Relaxed structures: Ta2VO6

In Ta2VO6, one Ta atom in 8 was replaced by Ti, Zr or Lu. All runs used one cell of 36 atoms, in which the atoms and the lattice relaxed.

Ti substituting for Ta in Ta2VO6 (P42/mnm), 1 in 8, spin-polarized, not the ground state, relaxed in r2SCAN:
36
Lattice="-4.7313 4.7313 0 -4.744 -4.744 0 4.7376 0.0064 9.0885" pbc="T T T"
O -3.277 -3.277 0.004
O -6.204 -1.473 0.001
O -1.467 -1.467 0.004
O -3.271 1.46 0.001
V 0 0 0.064
Ta -2.372 -2.372 1.607
O -3.786 -0.958 1.562
O -5.689 0.945 1.562
O -0.963 0.963 1.581
Ta -2.366 2.366 1.552
O -3.769 3.769 1.581
O -3.335 -3.335 2.974
O -6.144 -1.412 2.981
O -1.409 -1.409 2.974
Ta -4.738 -0.006 2.999
Ti 0 0 2.958
O -3.332 1.4 2.981
V -2.372 -2.372 4.528
O -3.836 -0.908 4.548
O 0.912 -0.912 4.536
O -5.639 0.895 4.548
O -0.912 0.912 4.536
V -2.366 2.366 4.543
Ta 0 0 5.976
O -1.416 -1.416 6.124
Ta -4.738 -0.006 6.096
O -3.33 1.401 6.117
O 1.416 1.416 6.124
O -1.401 3.33 6.117
O -0.961 -3.783 7.534
Ta -2.372 -2.372 7.548
O -3.783 -0.961 7.534
O 0.958 -0.958 7.492
O -0.958 0.958 7.492
Ta -2.366 2.366 7.584
V 0 0 9.057

Ti substituting for Ta in Ta2VO6 (P42/mnm), 1 in 8, spin-polarized, not the ground state, relaxed in PBEsol:
36
Lattice="-4.7237 4.7237 0 -4.7372 -4.7372 0 4.7305 0.0067 8.9692" pbc="T T T"
O -3.289 -3.289 0.002
O -6.178 -1.454 0.003
O -1.448 -1.448 0.002
O -3.283 1.441 0.003
V 0 0 0.073
O -3.777 -0.96 1.502
O -5.684 0.947 1.502
O -0.959 0.959 1.519
Ta -2.362 2.362 1.541
O -3.764 3.764 1.519
Ta -2.369 -2.369 1.592
Ta -4.73 -0.007 2.946
Ti 0 0 2.91
O -3.331 -3.331 2.975
O -6.134 -1.41 2.976
O -1.406 -1.406 2.975
O -3.327 1.397 2.976
V -2.369 -2.369 4.461
O -3.813 -0.924 4.49
O 0.93 -0.93 4.48
O -5.648 0.911 4.49
O -0.93 0.93 4.48
V -2.362 2.362 4.475
Ta 0 0 5.895
O -1.418 -1.418 6.013
Ta -4.73 -0.007 6.017
O -3.321 1.403 6.004
O 1.418 1.418 6.013
O -1.403 3.321 6.004
Ta -2.369 -2.369 7.448
O 0.949 -0.949 7.426
O -0.949 0.949 7.426
O -0.954 -3.783 7.469
O -3.783 -0.954 7.469
Ta -2.362 2.362 7.477
V 0 0 8.949

Ti substituting for Ta in Ta2VO6 (P42/mnm), 1 in 8, spin-polarized, not the ground state, relaxed in r2SCAN+D3(BJ):
36
Lattice="-4.7189 4.7189 0 -4.7312 -4.7312 0 4.7251 0.0061 9.0708" pbc="T T T"
O -3.271 -3.271 0.004
O -6.185 -1.466 0.001
O -1.461 -1.461 0.004
O -3.265 1.454 0.001
V 0 0 0.064
Ta -2.359 2.359 1.549
Ta -2.366 -2.366 1.604
O -3.776 -0.955 1.555
O -5.674 0.943 1.555
O -0.96 0.96 1.575
O -3.759 3.759 1.575
O -3.327 -3.327 2.972
O -6.127 -1.408 2.978
O -1.404 -1.404 2.972
Ta -4.725 -0.006 2.993
Ti 0 0 2.953
O -3.323 1.396 2.978
V -2.366 -2.366 4.519
O -3.824 -0.907 4.539
O 0.911 -0.911 4.525
O -5.626 0.895 4.539
O -0.911 0.911 4.525
V -2.359 2.359 4.533
Ta 0 0 5.963
O -1.412 -1.412 6.109
Ta -4.725 -0.006 6.084
O -3.321 1.398 6.102
O 1.412 1.412 6.109
O -1.398 3.321 6.102
O -0.957 -3.774 7.523
Ta -2.366 -2.366 7.534
O -3.774 -0.957 7.523
O 0.955 -0.955 7.48
O -0.955 0.955 7.48
Ta -2.359 2.359 7.57
V 0 0 9.04

Zr substituting for Ta in Ta2VO6 (P42/mnm), 1 in 8, spin-polarized, not the ground state, relaxed in r2SCAN:
36
Lattice="-4.7543 4.7543 0 -4.7701 -4.7701 0 4.7622 0.0079 9.1728" pbc="T T T"
O -0.987 0.987 1.479
Ta -2.377 2.377 1.549
O -3.767 3.767 1.479
Ta -2.385 -2.385 1.565
O -3.805 -0.965 1.591
O -5.72 0.95 1.591
O -3.306 -3.306 2.995
O -1.464 -1.464 2.995
O -6.18 -1.426 2.993
Ta -4.762 -0.008 3.025
Zr 0 0 3.015
O -3.344 1.41 2.993
V -2.385 -2.385 4.605
O -3.861 -0.909 4.58
O -5.663 0.893 4.58
V -2.377 2.377 4.606
O 0.924 -0.924 4.686
O -0.924 0.924 4.686
Ta -4.762 -0.008 6.137
Ta 0 0 6.125
O -1.421 -1.421 6.204
O -3.349 1.405 6.193
O 1.421 1.421 6.204
O -1.405 3.349 6.193
O -0.972 -3.798 7.557
Ta -2.385 -2.385 7.63
O -3.798 -0.972 7.557
O 0.966 -0.966 7.609
O -0.966 0.966 7.609
Ta -2.377 2.377 7.629
V -4.762 -0.008 9.148
O -1.476 -1.476 9.159
V 0 0 9.17
O -3.284 1.471 9.165
O 1.476 1.476 9.159
O -1.471 3.284 9.165

Zr substituting for Ta in Ta2VO6 (P42/mnm), 1 in 8, spin-polarized, not the ground state, relaxed in PBEsol:
36
Lattice="-4.7458 4.7458 0 -4.763 -4.763 0 4.7544 0.0086 9.0474" pbc="T T T"
V -4.754 -0.009 0.004
O -0.979 0.979 1.422
O -3.767 3.767 1.422
Ta -2.382 -2.382 1.543
O -3.797 -0.966 1.538
O -5.711 0.948 1.538
Ta -2.373 2.373 1.537
O -3.302 -3.302 2.993
O -1.461 -1.461 2.993
O -6.174 -1.428 2.989
Ta -4.754 -0.009 2.98
Zr 0 0 2.963
O -3.335 1.411 2.989
O -3.837 -0.926 4.517
O -5.672 0.909 4.517
V -2.373 2.373 4.537
V -2.381 -2.382 4.552
O 0.939 -0.939 4.619
O -0.939 0.939 4.619
Ta 0 0 6.047
O -1.419 -1.419 6.087
Ta -4.754 -0.009 6.057
O -3.339 1.407 6.07
O 1.419 1.419 6.087
O -1.407 3.339 6.07
O -0.97 -3.793 7.484
Ta -2.382 -2.382 7.523
O -3.793 -0.97 7.484
O 0.96 -0.96 7.541
O -0.96 0.96 7.541
Ta -2.373 2.373 7.51
O -1.456 -1.456 9.04
V -4.754 -0.009 9.016
O -3.294 1.452 9.04
O 1.456 1.456 9.04
O -1.452 3.294 9.04

Zr substituting for Ta in Ta2VO6 (P42/mnm), 1 in 8, spin-polarized, not the ground state, relaxed in r2SCAN+D3(BJ):
36
Lattice="-4.7417 4.7417 0 -4.7572 -4.7572 0 4.7495 0.0078 9.1558" pbc="T T T"
O -0.984 0.984 1.473
Ta -2.371 2.371 1.547
O -3.758 3.758 1.473
Ta -2.379 -2.379 1.561
O -3.795 -0.962 1.585
O -5.704 0.947 1.585
O -3.298 -3.298 2.993
O -1.46 -1.46 2.993
O -6.165 -1.423 2.992
Ta -4.749 -0.008 3.02
Zr 0 0 3.01
O -3.334 1.407 2.992
V -2.379 -2.379 4.598
O -3.848 -0.909 4.572
O -5.651 0.893 4.572
V -2.371 2.371 4.596
O 0.924 -0.924 4.677
O -0.924 0.924 4.677
Ta -4.749 -0.008 6.125
Ta 0 0 6.113
O -1.417 -1.417 6.19
O -3.339 1.402 6.177
O 1.417 1.417 6.19
O -1.402 3.339 6.177
O -0.969 -3.788 7.546
O -3.788 -0.969 7.546
Ta -2.379 -2.379 7.618
O 0.963 -0.963 7.598
O -0.963 0.963 7.598
Ta -2.371 2.371 7.615
O -1.47 -1.47 9.142
V -4.749 -0.008 9.13
O -3.277 1.465 9.148
O 1.47 1.47 9.142
O -1.465 3.277 9.148
V 0 0 9.153

Lu substituting for Ta in Ta2VO6 (P42/mnm), 1 in 8, spin-polarized, not the ground state, relaxed in r2SCAN:
36
Lattice="-4.7362 4.7362 0 -4.7681 -4.7681 0 4.7522 0.0159 9.2211" pbc="T T T"
O -1.001 1.001 1.373
O -3.735 3.735 1.373
Ta -2.384 -2.384 1.607
O -3.812 -0.956 1.581
O -5.692 0.924 1.581
Ta -2.368 2.368 1.551
O -3.269 -3.269 3.021
O -1.499 -1.499 3.021
O -6.175 -1.438 3.016
Ta -4.752 -0.016 3.038
Lu 0 0 3.024
O -3.33 1.406 3.016
V -2.384 -2.384 4.636
O -3.853 -0.915 4.602
O -5.651 0.883 4.602
V -2.368 2.368 4.656
O 0.951 -0.951 4.788
O -0.951 0.951 4.788
Ta 0 0 6.136
O -1.427 -1.427 6.244
Ta -4.752 -0.016 6.164
O -3.34 1.397 6.233
O 1.427 1.427 6.244
O -1.397 3.34 6.233
O -0.967 -3.802 7.603
O -3.802 -0.967 7.603
Ta -2.384 -2.384 7.674
O 0.957 -0.957 7.682
O -0.957 0.957 7.682
Ta -2.368 2.368 7.693
O -1.464 -1.464 9.185
V -4.752 -0.016 9.194
V 0 0 9.205
O -3.284 1.452 9.204
O 1.464 1.464 9.185
O -1.452 3.284 9.204

Lu substituting for Ta in Ta2VO6 (P42/mnm), 1 in 8, spin-polarized, not the ground state, relaxed in PBEsol:
36
Lattice="-4.7304 4.7304 0 -4.765 -4.765 0 4.7477 0.0173 9.0906" pbc="T T T"
V -4.748 -0.017 0
O -0.994 0.994 1.329
O -3.736 3.736 1.329
O -3.803 -0.962 1.53
O -5.692 0.927 1.53
Ta -2.365 2.365 1.537
Ta -2.382 -2.382 1.581
O -3.266 -3.266 3.021
O -1.499 -1.499 3.021
O -6.171 -1.441 3.01
Ta -4.748 -0.017 2.994
Lu 0 0 2.972
O -3.324 1.406 3.01
O -3.831 -0.934 4.534
O -5.664 0.899 4.534
V -2.382 -2.382 4.586
V -2.365 2.365 4.58
O 0.967 -0.967 4.719
O -0.967 0.967 4.719
O -1.425 -1.425 6.116
Ta -4.748 -0.017 6.084
Ta 0 0 6.061
O -3.332 1.399 6.106
O 1.425 1.425 6.116
O -1.399 3.332 6.106
O -0.971 -3.794 7.513
O -3.794 -0.971 7.513
Ta -2.382 -2.382 7.565
O 0.952 -0.952 7.602
O -0.952 0.952 7.602
Ta -2.365 2.365 7.569
O -1.449 -1.449 9.06
V -4.748 -0.017 9.05
O -3.29 1.441 9.076
O 1.449 1.449 9.06
O -1.441 3.29 9.076

Lu substituting for Ta in Ta2VO6 (P42/mnm), 1 in 8, spin-polarized, not the ground state, relaxed in r2SCAN+D3(BJ):
36
Lattice="-4.7244 4.7244 0 -4.7557 -4.7557 0 4.74 0.0157 9.2025" pbc="T T T"
O -0.998 0.998 1.369
O -3.727 3.727 1.369
Ta -2.362 2.362 1.55
Ta -2.378 -2.378 1.603
O -3.802 -0.953 1.574
O -5.678 0.922 1.574
O -3.261 -3.261 3.018
O -1.494 -1.494 3.018
O -6.159 -1.434 3.014
Ta -4.74 -0.016 3.033
Lu 0 0 3.018
O -3.321 1.403 3.014
V -2.378 -2.378 4.628
O -3.841 -0.914 4.593
O -5.639 0.883 4.593
V -2.362 2.362 4.644
O 0.95 -0.95 4.776
O -0.95 0.95 4.776
Ta 0 0 6.122
O -1.424 -1.424 6.229
Ta -4.74 -0.016 6.151
O -3.331 1.393 6.217
O 1.424 1.424 6.229
O -1.393 3.331 6.217
O -0.964 -3.792 7.591
O -3.792 -0.964 7.591
Ta -2.378 -2.378 7.66
O 0.954 -0.954 7.669
O -0.954 0.954 7.669
Ta -2.362 2.362 7.677
O -1.458 -1.458 9.168
V -4.74 -0.016 9.174
V 0 0 9.187
O -3.277 1.447 9.186
O 1.458 1.458 9.168
O -1.447 3.277 9.186
